Crystal record: AsGaAlSb3 (Imm2)

This crystal was derived from InGaAlP3 (Imm2; itself made from InGaAlSb3 by substitution) by replacing P by Sb, then replacing In by As.

Method
VASP relaxed the cell in PBEsol, with PBE PAW potentials (Al, Ga_d, As, Sb), a 450 eV cutoff, Gaussian smearing of 0.1 eV.

Computing times, on virtual CPUs of a shared server
Method | k-points | One run
PBEsol (VASP) | 9×9×9 | 3.7 min on 1 CPU
SCAN (VASP) | 9×9×9 | 7.3 min on 2 CPUs
One run is the wall time to compute the 6-atom cell from scratch, at fixed geometry with those k-points, plus any analysis of its bands, orbitals and charges, which differs between methods.

The cell's proportions changed by 34% as it relaxed. The density of states is a broadened average over interpolated bands, and can be 20% or more from the value at the Fermi level itself.

Structure
The crystal is orthorhombic (Imm2). Its primitive cell in fractional coordinates:
a, b, c = 4.494, 4.931, 8.48 Å; α, β, γ = 106.9°, 105.36°, 90°
Al 0.6737 0.6737 0.3475
Sb 0.7492 0.2492 0.4984
Sb 0.4061 0.9061 0.8122
Sb 0.0794 0.5794 0.1588
Ga 0.0012 0.0012 0.0023
As 0.3404 0.3404 0.6808

Stability
In PBEsol it is unstable against its elements.

Properties
Property | PBEsol
Formation energy (eV/atom) | 0.099
Volume per atom (Å³) | 28.79
Density of states at E_F (states/eV per atom) | 0.25

It has no band gap in PBEsol. Local-orbital PW91 in the program SIESTA disagrees on the volume per atom, giving 31.35 Å³. The machine-learned potential SevenNet-0 has no result, as it relaxes the crystal to another structure.